Monoclinic Mg3SnSSe3 from first principles

Mg3SnSSe3 was derived from Pb3SnSSe3 (Cm; itself made from PbSe by substitution) by replacing Pb by Mg.

Method
We optimised the atoms and lattice with plane-wave PBEsol in VASP, keeping the symmetry. We then ran the hybrid HSE06 (VASP) on the result. For comparison we relaxed it with the machine-learned potential MACE-MPA-0.

Computing times, on virtual CPUs of a shared Intel Xeon server
Method | k-points | One run
PBEsol (VASP) | 9×9×5 | 4.1 min on 2 CPUs
HSE06 (VASP) | 5×5×3 | 19 min on 16 CPUs
MACE-MPA-0 | n/a | under 1 s on 1 CPU
One run is the wall time to compute the 8-atom cell from scratch, at fixed geometry with those k-points, plus any analysis of its bands, orbitals and charges, which differs between methods.

The formation energy's elemental references include the S8 molecule.

Structure
{"space_group": "Cm (No. 8)", "abc_angstrom": [13.022, 3.899, 6.799], "angles": [90, 100.34, 90], "sites": [["S", "2a", 0.379, 0, 0.143], ["Se", "2a", 0.8871, 0, 0.6123], ["Se", "2a", 0.6128, 0, 0.8915], ["Se", "2a", 0.1244, 0, 0.3583], ["Sn", "2a", 0.2478, 0, 0.7533], ["Mg", "2a", 0.9877, 0, 0.0069], ["Mg", "2a", 0.5047, 0, 0.4894], ["Mg", "2a", 0.7564, 0, 0.2454]]}

Properties
Property | Method and value
Band gap (eV) | PBEsol gives 0.82, HSE06 gives 1.38
Formation energy (eV/atom) | PBEsol gives −1.052, MACE-MPA-0 gives −1.014
Volume per atom (Å³) | PBEsol gives 21.22, MACE-MPA-0 gives 22.14
Bulk modulus (GPa) | MACE-MPA-0 gives 55
Harmonic-mean electron mass (m_e) | PBEsol gives 0.320

In PBEsol the gap is indirect; the valence edge is mainly Se p and Sn s; the conduction edge is mainly Mg s and Sn p.

Stability
At 0 K, MACE-MPA-0 finds no imaginary vibration in a supercell of 64 atoms.